Relaxed structures: YNbO4

Films of YNbO4 with (001) faces were cut to different thicknesses. Each has the bulk's composition, and bare surfaces. The in-plane lattice was held at the bulk's, and all atoms relaxed.

YNbO4 (I41/a), relaxed in r2SCAN+D3(BJ):
{"group": "I4_1/a", "origin": 2, "cell": {"a": 5.183, "c": 10.929}, "sites": [["Nb", "4a", 0, 0.25, 0.125], ["O", "16f", 0.179, 0.4994, 0.2153], ["Y", "4b", 0, 0.25, 0.625]]}

The (001) surface of YNbO4 (I41/a), 5.4 Å film, relaxed in HSE06:
12
Lattice="5.1872 0 0 0 5.1872 0 0 0 17.6992" pbc="T T F"
O 1.03 1.144 6.575
O 4.157 4.043 6.575
Nb 0 0 7.542
Y 2.594 2.594 7.522
O 3.883 1.093 8.404
O 1.304 4.095 8.404
O 1.304 1.501 9.295
O 3.883 3.686 9.295
Y 2.594 0 10.177
Nb 0 2.594 10.157
O 4.157 1.45 11.124
O 1.03 3.738 11.124

The (001) surface of YNbO4 (I41/a), 5.4 Å film, relaxed in PBEsol:
12
Lattice="5.1709 0 0 0 5.1709 0 0 0 17.6992" pbc="T T F"
O 1.041 1.137 6.582
O 4.13 4.034 6.582
Y 2.585 2.585 7.514
Nb 0 0 7.571
O 3.872 1.117 8.429
O 1.299 4.054 8.429
O 1.299 1.468 9.271
O 3.872 3.703 9.271
Nb 0 2.585 10.128
Y 2.585 0 10.185
O 4.13 1.449 11.117
O 1.041 3.722 11.117

The (001) surface of YNbO4 (I41/a), 5.4 Å film, relaxed in r2SCAN:
12
Lattice="5.1982 0 0 0 5.1982 0 0 0 17.6992" pbc="T T F"
O 1.038 1.148 6.569
O 4.16 4.05 6.569
Nb 0 0 7.549
Y 2.599 2.599 7.511
O 3.892 1.104 8.413
O 1.307 4.094 8.413
O 1.307 1.495 9.287
O 3.892 3.703 9.287
Y 2.599 0 10.188
Nb 0 2.599 10.151
O 4.16 1.451 11.13
O 1.038 3.747 11.13

The (001) surface of YNbO4 (I41/a), 5.4 Å film, relaxed in r2SCAN+D3(BJ):
12
Lattice="5.1832 0 0 0 5.1832 0 0 0 17.6992" pbc="T T F"
O 1.037 1.143 6.567
O 4.146 4.04 6.567
Y 2.592 2.592 7.505
Nb 0 0 7.552
O 3.882 1.106 8.417
O 1.301 4.077 8.417
O 1.301 1.485 9.282
O 3.882 3.698 9.282
Nb 0 2.592 10.147
Y 2.592 0 10.194
O 4.146 1.448 11.132
O 1.037 3.735 11.132

The (001) surface of YNbO4 (I41/a), 8.2 Å film, relaxed in HSE06:
18
Lattice="5.1872 0 0 0 5.1872 0 0 0 20.4211" pbc="T T F"
O 1.005 1.169 6.555
O 4.183 4.018 6.555
Nb 0 0 7.519
Y 2.594 2.594 7.515
O 3.841 1.024 8.401
O 1.346 4.163 8.401
O 1.259 1.606 9.258
O 3.928 3.582 9.258
Y 2.594 0 10.211
Nb 0 2.594 10.211
O 4.199 1.334 11.163
O 0.988 3.853 11.163
O 1.569 1.248 12.02
O 3.618 3.94 12.02
Y 0 0 12.906
Nb 2.594 2.594 12.902
O 3.762 1.589 13.866
O 1.425 3.598 13.866

The (001) surface of YNbO4 (I41/a), 8.2 Å film, relaxed in PBEsol:
18
Lattice="5.1709 0 0 0 5.1709 0 0 0 20.4211" pbc="T T F"
O 1.011 1.162 6.576
O 4.16 4.009 6.576
Y 2.585 2.585 7.52
Nb 0 0 7.565
O 3.82 1.044 8.438
O 1.351 4.127 8.438
O 1.243 1.57 9.243
O 3.928 3.601 9.243
Y 2.585 0 10.211
Nb 0 2.585 10.211
O 4.156 1.343 11.178
O 1.015 3.828 11.178
O 1.542 1.234 11.983
O 3.629 3.937 11.983
Y 0 0 12.901
Nb 2.585 2.585 12.856
O 3.748 1.574 13.845
O 1.423 3.597 13.845

The (001) surface of YNbO4 (I41/a), 8.2 Å film, relaxed in r2SCAN:
18
Lattice="5.1982 0 0 0 5.1982 0 0 0 20.4211" pbc="T T F"
O 1.01 1.173 6.551
O 4.189 4.025 6.551
Nb 0 0 7.529
Y 2.599 2.599 7.503
O 3.844 1.034 8.41
O 1.354 4.164 8.41
O 1.256 1.596 9.248
O 3.942 3.602 9.248
Y 2.599 0 10.211
Nb 0 2.599 10.211
O 4.195 1.343 11.173
O 1.003 3.856 11.173
O 1.565 1.245 12.011
O 3.633 3.953 12.011
Y 0 0 12.918
Nb 2.599 2.599 12.892
O 3.772 1.589 13.87
O 1.426 3.609 13.87

The (001) surface of YNbO4 (I41/a), 8.2 Å film, relaxed in r2SCAN+D3(BJ):
18
Lattice="5.1832 0 0 0 5.1832 0 0 0 20.4211" pbc="T T F"
O 1.008 1.168 6.553
O 4.175 4.015 6.553
Nb 0 0 7.538
Y 2.592 2.592 7.502
O 3.832 1.036 8.418
O 1.351 4.147 8.418
O 1.249 1.585 9.245
O 3.934 3.598 9.245
Y 2.592 0 10.211
Nb 0 2.592 10.211
O 4.176 1.343 11.176
O 1.007 3.841 11.176
O 1.555 1.241 12.003
O 3.628 3.942 12.003
Y 0 0 12.919
Nb 2.592 2.592 12.883
O 3.76 1.583 13.868
O 1.423 3.6 13.868

The (001) surface of YNbO4 (I41/a), 10.9 Å film, relaxed in HSE06:
24
Lattice="5.1872 0 0 0 5.1872 0 0 0 23.143" pbc="T T F"
O 1.004 1.168 6.54
O 4.183 4.019 6.54
Nb 0 0 7.504
Y 2.594 2.594 7.506
O 3.844 1.021 8.393
O 1.343 4.166 8.393
O 1.273 1.617 9.24
O 3.915 3.57 9.24
Y 2.594 0 10.189
Nb 0 2.594 10.192
O 4.266 1.303 11.161
O 0.921 3.885 11.161
O 1.672 1.303 11.982
O 3.515 3.885 11.982
Y 0 0 12.954
Nb 2.594 2.594 12.951
O 3.866 1.617 13.903
O 1.321 3.57 13.903
O 1.251 1.021 14.75
O 3.937 4.166 14.75
Nb 2.594 0 15.639
Y 0 2.594 15.637
O 3.598 1.168 16.603
O 1.589 4.019 16.603

The (001) surface of YNbO4 (I41/a), 10.9 Å film, relaxed in PBEsol:
24
Lattice="5.1709 0 0 0 5.1709 0 0 0 23.143" pbc="T T F"
O 1.008 1.164 6.574
O 4.162 4.007 6.574
Y 2.585 2.585 7.523
Nb 0 0 7.563
O 3.818 1.036 8.441
O 1.353 4.134 8.441
O 1.251 1.585 9.239
O 3.92 3.586 9.239
Y 2.585 0 10.2
Nb 0 2.585 10.215
O 4.221 1.301 11.191
O 0.95 3.87 11.191
O 1.636 1.301 11.952
O 3.535 3.87 11.952
Y 0 0 12.943
Nb 2.585 2.585 12.928
O 3.837 1.585 13.904
O 1.334 3.586 13.904
O 1.232 1.036 14.702
O 3.939 4.134 14.702
Nb 2.585 0 15.58
Y 0 2.585 15.62
O 3.594 1.164 16.569
O 1.577 4.007 16.569

The (001) surface of YNbO4 (I41/a), 10.9 Å film, relaxed in r2SCAN:
24
Lattice="5.1982 0 0 0 5.1982 0 0 0 23.143" pbc="T T F"
O 1.008 1.174 6.537
O 4.191 4.025 6.537
Nb 0 0 7.515
Y 2.599 2.599 7.495
O 3.844 1.028 8.401
O 1.354 4.17 8.401
O 1.266 1.61 9.232
O 3.932 3.588 9.232
Y 2.599 0 10.188
Nb 0 2.599 10.2
O 4.259 1.306 11.174
O 0.939 3.892 11.174
O 1.66 1.306 11.969
O 3.538 3.892 11.969
Nb 2.599 2.599 12.943
Y 0 0 12.955
O 3.865 1.61 13.911
O 1.333 3.588 13.911
O 1.245 1.028 14.742
O 3.954 4.17 14.742
Nb 2.599 0 15.628
Y 0 2.599 15.649
O 3.607 1.174 16.606
O 1.592 4.025 16.606

The (001) surface of YNbO4 (I41/a), 10.9 Å film, relaxed in r2SCAN+D3(BJ):
24
Lattice="5.1832 0 0 0 5.1832 0 0 0 23.143" pbc="T T F"
O 1.005 1.17 6.546
O 4.178 4.014 6.546
Nb 0 0 7.531
Y 2.592 2.592 7.499
O 3.83 1.029 8.415
O 1.353 4.154 8.415
O 1.256 1.599 9.234
O 3.927 3.584 9.234
Y 2.592 0 10.193
Nb 0 2.592 10.208
O 4.237 1.304 11.182
O 0.946 3.879 11.182
O 1.645 1.304 11.961
O 3.538 3.879 11.961
Nb 2.592 2.592 12.935
Y 0 0 12.95
O 3.848 1.599 13.909
O 1.336 3.584 13.909
O 1.239 1.029 14.728
O 3.945 4.154 14.728
Nb 2.592 0 15.612
Y 0 2.592 15.644
O 3.597 1.17 16.597
O 1.586 4.014 16.597

The (001) surface of YNbO4 (I41/a), 13.6 Å film, relaxed in HSE06:
30
Lattice="5.1872 0 0 0 5.1872 0 0 0 25.865" pbc="T T F"
O 1.004 1.168 6.527
O 4.183 4.019 6.527
Nb 0 0 7.491
Y 2.594 2.594 7.494
O 3.844 1.02 8.382
O 1.343 4.167 8.382
O 1.272 1.619 9.227
O 3.915 3.569 9.227
Y 2.594 0 10.177
Nb 0 2.594 10.18
O 4.268 1.304 11.153
O 0.919 3.883 11.153
O 1.68 1.293 11.963
O 3.507 3.894 11.963
Y 0 0 12.932
Nb 2.594 2.594 12.932
O 3.894 1.68 13.902
O 1.293 3.507 13.902
O 1.304 0.919 14.712
O 3.883 4.268 14.712
Nb 2.594 0 15.685
Y 0 2.594 15.688
O 3.569 1.272 16.638
O 1.619 3.915 16.638
O 1.02 1.343 17.483
O 4.167 3.844 17.483
Nb 0 0 18.374
Y 2.594 2.594 18.371
O 4.019 1.004 19.338
O 1.168 4.183 19.338

The (001) surface of YNbO4 (I41/a), 13.6 Å film, relaxed in PBEsol:
30
Lattice="5.1709 0 0 0 5.1709 0 0 0 25.865" pbc="T T F"
O 1.009 1.163 6.575
O 4.162 4.008 6.575
Y 2.585 2.585 7.524
Nb 0 0 7.565
O 3.819 1.037 8.443
O 1.352 4.134 8.443
O 1.252 1.586 9.238
O 3.919 3.585 9.238
Y 2.585 0 10.201
Nb 0 2.585 10.213
O 4.228 1.299 11.193
O 0.943 3.872 11.193
O 1.648 1.296 11.948
O 3.523 3.875 11.948
Y 0 0 12.932
Nb 2.585 2.585 12.932
O 3.875 1.648 13.917
O 1.296 3.523 13.917
O 1.299 0.943 14.672
O 3.872 4.228 14.672
Nb 2.585 0 15.652
Y 0 2.585 15.664
O 3.585 1.252 16.627
O 1.586 3.919 16.627
O 1.037 1.352 17.422
O 4.134 3.819 17.422
Nb 0 0 18.3
Y 2.585 2.585 18.341
O 4.008 1.009 19.29
O 1.163 4.162 19.29

The (001) surface of YNbO4 (I41/a), 13.6 Å film, relaxed in r2SCAN:
30
Lattice="5.1982 0 0 0 5.1982 0 0 0 25.865" pbc="T T F"
O 1.008 1.173 6.525
O 4.19 4.025 6.525
Nb 0 0 7.503
Y 2.599 2.599 7.483
O 3.845 1.029 8.39
O 1.353 4.17 8.39
O 1.266 1.611 9.218
O 3.932 3.587 9.218
Y 2.599 0 10.177
Nb 0 2.599 10.186
O 4.264 1.305 11.164
O 0.934 3.893 11.164
O 1.671 1.299 11.953
O 3.527 3.899 11.953
Y 0 0 12.932
Nb 2.599 2.599 12.932
O 3.899 1.671 13.912
O 1.299 3.527 13.912
O 1.305 0.934 14.701
O 3.893 4.264 14.701
Nb 2.599 0 15.679
Y 0 2.599 15.688
O 3.587 1.266 16.647
O 1.611 3.932 16.647
O 1.029 1.353 17.475
O 4.17 3.845 17.475
Nb 0 0 18.362
Y 2.599 2.599 18.382
O 4.025 1.008 19.34
O 1.173 4.19 19.34

The (001) surface of YNbO4 (I41/a), 13.6 Å film, relaxed in r2SCAN+D3(BJ):
30
Lattice="5.1832 0 0 0 5.1832 0 0 0 25.865" pbc="T T F"
O 1.005 1.17 6.54
O 4.178 4.013 6.54
Nb 0 0 7.525
Y 2.592 2.592 7.493
O 3.829 1.027 8.409
O 1.354 4.156 8.409
O 1.255 1.602 9.228
O 3.928 3.581 9.228
Y 2.592 0 10.186
Nb 0 2.592 10.205
O 4.242 1.3 11.179
O 0.941 3.883 11.179
O 1.655 1.302 11.949
O 3.528 3.881 11.949
Y 0 0 12.932
Nb 2.592 2.592 12.932
O 3.881 1.655 13.916
O 1.302 3.528 13.916
O 1.3 0.941 14.686
O 3.883 4.242 14.686
Nb 2.592 0 15.66
Y 0 2.592 15.679
O 3.581 1.255 16.637
O 1.602 3.928 16.637
O 1.027 1.354 17.456
O 4.156 3.829 17.456
Nb 0 0 18.34
Y 2.592 2.592 18.372
O 4.013 1.005 19.325
O 1.17 4.178 19.325
